Relaxed structures: Mo3TlTe3

The amount of Se in Mo3TlTe3 was varied, by putting it in place of one Te atom in cells of 28 and 14 atoms. In each cell the atoms and the lattice relaxed.

Se substituting for Te in Mo3TlTe3 (P63/m), 8.33% Se, relaxed in PBE (VASP):
28
Lattice="0 0 9.1982 9.736 0.0239 0 -4.8473 8.4045 0" pbc="T T T"
Mo 8.22 0.245 1.15
Mo 0.947 1.21 1.15
Se -1.117 2.815 1.15
Tl 4.84 2.827 1.15
Te 2.863 5.86 1.15
Mo 5.463 7.005 1.15
Te -1.604 7.938 1.15
Mo -0.574 1.433 3.429
Te 2.021 2.588 3.446
Te 6.108 5.39 3.448
Tl -0.015 5.607 3.431
Mo 3.942 7.23 3.448
Te 6.494 0.507 3.45
Mo -3.329 8.197 3.452
Mo 8.221 0.256 5.749
Mo 0.943 1.219 5.749
Tl 4.862 2.834 5.749
Te -1.208 3.053 5.749
Te 2.858 5.87 5.749
Mo 5.461 7.014 5.749
Te -1.603 7.947 5.749
Te 6.494 0.507 8.048
Te 6.108 5.39 8.049
Mo 3.942 7.23 8.05
Mo -3.329 8.197 8.045
Mo -0.574 1.433 8.068
Te 2.021 2.588 8.052
Tl -0.015 5.607 8.067

Se substituting for Te in Mo3TlTe3 (P63/m), 16.7% Se, relaxed in PBE (VASP):
14
Lattice="0 0 4.5918 9.7083 0.0512 0 -4.8099 8.3424 0" pbc="T T T"
Mo 8.197 0.296 1.148
Mo 0.948 1.218 1.148
Se -1.103 2.835 1.148
Tl 4.836 2.84 1.148
Te 2.857 5.851 1.148
Mo 5.466 6.979 1.148
Te -1.567 7.881 1.148
Te 6.468 0.559 3.444
Mo -0.572 1.451 3.444
Te 2.025 2.598 3.444
Te 6.113 5.356 3.444
Tl -0.032 5.54 3.444
Mo 3.947 7.211 3.444
Mo -3.296 8.14 3.444
